Relaxed structures: Sb6SeTe8

One point defect at a time was put into Sb6SeTe8: Sb vacancy (site 1 of 6); Sb vacancy (site 6 of 6); Te vacancy (site 2 of 8). The perfect cell has 30 atoms. Its lattice was held, and the atoms relaxed.

Sb6SeTe8 (P1), relaxed in PBE (VASP):
30
Lattice="8.6032 0 0 0 10.7992 0.1136 -2.1508 -2.6645 10.8566" pbc="T T T"
Te 0 10.74 0.115
Te 4.301 10.74 0.115
Sb 2.155 8.555 0.9
Sb 6.457 8.555 0.9
Se 0.001 6.847 1.722
Se 4.302 6.847 1.722
Te 2.151 3.318 2.058
Te 6.453 3.318 2.058
Sb 0 1.363 2.884
Sb 4.302 1.363 2.884
Te 2.152 -0.864 3.624
Te 6.454 -0.864 3.624
Sb -0.001 7.673 4.388
Sb 4.301 7.673 4.388
Te 2.149 5.706 5.203
Te 6.45 5.706 5.203
Te 0 2.405 5.722
Te 4.302 2.405 5.722
Sb 2.151 0.427 6.52
Sb 6.453 0.427 6.52
Te -0.001 8.99 7.335
Te 4.3 8.99 7.335
Sb 2.149 6.74 8.055
Sb 6.451 6.74 8.055
Te -0.002 4.801 8.906
Te 4.3 4.801 8.906
Te 2.151 1.504 9.353
Te 6.453 1.504 9.353
Sb -0.001 -0.462 10.12
Sb 4.301 -0.462 10.12

A neutral Sb vacancy (site 1 of 6) in Sb6SeTe8 (P1), 30-atom cell, spin-polarized, relaxed in PBE (VASP):
29
Lattice="8.6032 0 0 0 10.7992 0.1136 -2.1508 -2.6645 10.8566" pbc="T T T"
Te 4.313 0.032 0.019
Te 8.577 10.774 0.135
Sb 6.661 8.544 0.947
Sb 2.104 8.446 0.96
Se 0.057 6.87 1.59
Se 4.191 6.77 1.791
Te 2.164 3.26 2.093
Te 6.387 3.285 2.108
Sb 4.272 1.171 2.914
Sb -0.025 1.358 2.871
Te 2.08 -0.858 3.655
Te 6.475 -0.863 3.672
Sb 4.24 7.519 4.425
Te 2.126 5.656 5.239
Te 6.491 5.779 5.174
Te -0.011 2.479 5.706
Te 4.289 2.492 5.709
Sb 2.17 0.53 6.513
Sb 6.447 0.511 6.571
Te 4.297 -1.752 7.232
Te -0.002 -1.711 7.21
Sb 6.471 6.751 7.903
Sb 2.182 6.66 7.962
Te 0.022 4.803 8.819
Te 4.333 4.832 8.913
Te 2.134 1.549 9.365
Te 6.458 1.543 9.372
Sb 0.058 -0.471 10.049
Sb 4.278 -0.472 10.186

A neutral Sb vacancy (site 6 of 6) in Sb6SeTe8 (P1), 30-atom cell, spin-polarized, relaxed in PBE (VASP):
29
Lattice="8.6032 0 0 0 10.7992 0.1136 -2.1508 -2.6645 10.8566" pbc="T T T"
Sb 6.483 8.74 0.861
Sb 2.126 8.512 0.962
Se 4.255 6.797 1.73
Se 0.058 6.858 1.746
Te 6.467 3.345 2.04
Te 2.128 3.307 2.125
Sb 4.242 1.436 2.815
Sb 0.063 1.409 2.853
Te 6.444 9.845 3.72
Te 2.168 9.911 3.722
Sb 4.312 7.598 4.298
Sb -0.002 7.71 4.447
Te 2.137 5.629 5.196
Te 6.477 5.675 5.174
Te 4.301 2.409 5.68
Te -0.003 2.423 5.765
Sb 6.435 0.528 6.645
Sb 2.136 0.472 6.655
Te 4.306 8.983 7.337
Te 0.014 8.92 7.369
Sb 2.157 6.676 8.038
Sb 6.448 6.693 8.07
Te 0.003 4.742 8.872
Te 4.333 4.694 8.861
Te 6.425 1.562 9.331
Te 2.114 1.505 9.35
Sb 4.281 -0.361 10.056
Te 2.168 8.068 10.935
Te -2.141 8.056 10.954

A neutral Te vacancy (site 2 of 8) in Sb6SeTe8 (P1), 30-atom cell, relaxed in PBE (VASP):
29
Lattice="8.6032 0 0 0 10.7992 0.1136 -2.1508 -2.6645 10.8566" pbc="T T T"
Sb 1.56 8.702 0.466
Sb 6.397 8.435 0.921
Se -0.054 6.841 1.589
Se 4.441 6.889 1.724
Te 2.186 3.409 2.099
Te 6.433 3.418 2.107
Sb 4.319 1.345 2.898
Sb -0.001 1.485 2.903
Te 2.17 -0.818 3.535
Te 6.486 -0.821 3.629
Sb 4.41 7.663 4.337
Sb -0.017 7.651 4.469
Te 2.203 5.75 5.215
Te 6.487 5.756 5.195
Te 0.042 2.369 5.635
Te 4.28 2.351 5.737
Sb 2.202 0.152 6.349
Sb 6.444 0.488 6.524
Te 0.003 8.912 7.335
Te 4.363 8.96 7.381
Sb 2.24 6.866 8.053
Sb 6.542 6.547 8.53
Te 0.091 4.662 8.89
Te 4.282 4.719 8.961
Te 6.448 1.612 9.316
Te 2.164 1.396 9.388
Sb 0.013 -0.37 10.191
Sb 4.244 -0.444 10.206
Te 2.109 -2.62 10.849
